Trigonal NaAg2InCl6 from first principles

The starting structure is a calculated one from the Alexandria database (agm004961160).

How was it computed?
Our DFT code relaxed the cell in r2SCAN, with our DFT code's soft PAW datasets, plane waves to 500 eV, Gaussian smearing of 0.02 eV. A copy was also relaxed with PBEsol (our DFT code), the machine-learned potential MACE-MPA-0 and the hybrid HSE06 (our DFT code).

Computing times, on virtual CPUs of a shared AMD EPYC server
Method | k-points | One run
r2SCAN (our DFT code) | 5×5×5 | 69 s on 1 CPU
r2SCAN (VASP) | 5×5×5 | not given
r2SCAN (GPAW) | 5×5×5 | not given
PBEsol (our DFT code) | 5×5×5 | 40 s on 1 CPU
MS1 (VASP) | 5×5×5 | not given
r2SCAN+D3(BJ) (our DFT code) | 5×5×5 | 47 s on 1 CPU
DD-RSH-CAM (VASP) | 3×3×3 | not given
DD-RSH-CAM (our DFT code) | 3×3×3 | 2.1 min on 1 CPU
HSE06 (our DFT code) | 2×2×2 | 37 s on 1 CPU
HSE06 (VASP) | 3×3×3 | not given
MACE-MPA-0 | n/a | under 1 s on 1 CPU
One run is the wall time to compute the 10-atom cell from scratch, at fixed geometry with those k-points, plus any analysis of its bands, orbitals and charges, which differs between methods. One run of DD-RSH-CAM (VASP) leaves out the run for its permittivity. One run of DD-RSH-CAM (our DFT code) leaves out the run for its permittivity. Semilocal runs correct the energies, forces and stresses of HSE06 (our DFT code) for a coarse k-mesh, and a single run's time leaves them out.

Where are the atoms?
Trigonal, R3 (No. 146, hexagonal axes), with a = 6.809 Å, c = 18.154 Å
Na 3a (0, 0, 0.9989)
Cl 9b (0.3292, 0.3689, 0.0725), 9b (0.0091, 0.3684, 0.2341)
Ag 3a (0, 0, 0.7978), 3a (0, 0, 0.2866)
In 3a (0, 0, 0.4915)

Na has 6 Cl at 2.74 to 2.85 Å; In has 6 Cl at 2.53 to 2.54 Å; Ag has 6 Cl at 2.65 to 2.96 Å.

What does the calculation predict?
Formation energy (eV/atom): r2SCAN gives −1.233, PBEsol gives −1.012, MACE-MPA-0 gives −1.099, HSE06 gives −1.131
Bulk modulus (GPa): PBEsol gives 34, MACE-MPA-0 gives 26
Shear modulus (GPa): PBEsol gives 8, MACE-MPA-0 gives 6

What is known of its stability?
At 0 K, PBEsol finds no imaginary vibration at the zone centre.